Relaxed structures: CoFe

In CoFe, every Fe atom was replaced by Ni or Cu. Each began in the structure of CoFe, and the atoms and the lattice relaxed within its symmetry.

CoFe (Pm-3m), spin-polarized, relaxed in LDA (GPAW):
{"group": "Pm-3m", "cell": {"a": 2.769}, "sites": [["Co", "1b", 0.5, 0.5, 0.5], ["Fe", "1a", 0, 0, 0]]}

CoFe (Pm-3m), spin-polarized, relaxed in TM (VASP):
{"group": "Pm-3m", "cell": {"a": 2.813}, "sites": [["Co", "1b", 0.5, 0.5, 0.5], ["Fe", "1a", 0, 0, 0]]}

CoFe (Pm-3m), spin-polarized, relaxed in HISS (our DFT code):
{"group": "Pm-3m", "cell": {"a": 2.869}, "sites": [["Co", "1b", 0.5, 0.5, 0.5], ["Fe", "1a", 0, 0, 0]]}

CoNi (Pm-3m), spin-polarized, unstable to distortion according to a learned potential, relaxed in TM (VASP):
{"group": "Pm-3m", "cell": {"a": 2.776}, "sites": [["Co", "1b", 0.5, 0.5, 0.5], ["Ni", "1a", 0, 0, 0]]}

CoNi (Pm-3m), spin-polarized, unstable to distortion according to a learned potential, relaxed in HSE06 (our DFT code):
{"group": "Pm-3m", "cell": {"a": 2.843}, "sites": [["Co", "1b", 0.5, 0.5, 0.5], ["Ni", "1a", 0, 0, 0]]}

CoNi (Pm-3m), spin-polarized, unstable to distortion according to a learned potential, relaxed in HISS (our DFT code):
{"group": "Pm-3m", "cell": {"a": 2.839}, "sites": [["Co", "1b", 0.5, 0.5, 0.5], ["Ni", "1a", 0, 0, 0]]}

CoCu (Pm-3m), spin-polarized, unstable to distortion according to a learned potential, relaxed in TM (VASP):
{"group": "Pm-3m", "cell": {"a": 2.794}, "sites": [["Co", "1b", 0.5, 0.5, 0.5], ["Cu", "1a", 0, 0, 0]]}

CoCu (Pm-3m), spin-polarized, unstable to distortion according to a learned potential, relaxed in r2SCAN+rVV10 (our DFT code):
{"group": "Pm-3m", "cell": {"a": 2.803}, "sites": [["Co", "1b", 0.5, 0.5, 0.5], ["Cu", "1a", 0, 0, 0]]}

CoCu (Pm-3m), spin-polarized, unstable to distortion according to a learned potential, relaxed in HSE06 (our DFT code):
{"group": "Pm-3m", "cell": {"a": 2.931}, "sites": [["Co", "1b", 0.5, 0.5, 0.5], ["Cu", "1a", 0, 0, 0]]}

CoCu (Pm-3m), spin-polarized, unstable to distortion according to a learned potential, relaxed in HISS (our DFT code) (doubtful):
{"group": "Pm-3m", "cell": {"a": 2.948}, "sites": [["Co", "1b", 0.5, 0.5, 0.5], ["Cu", "1a", 0, 0, 0]]}
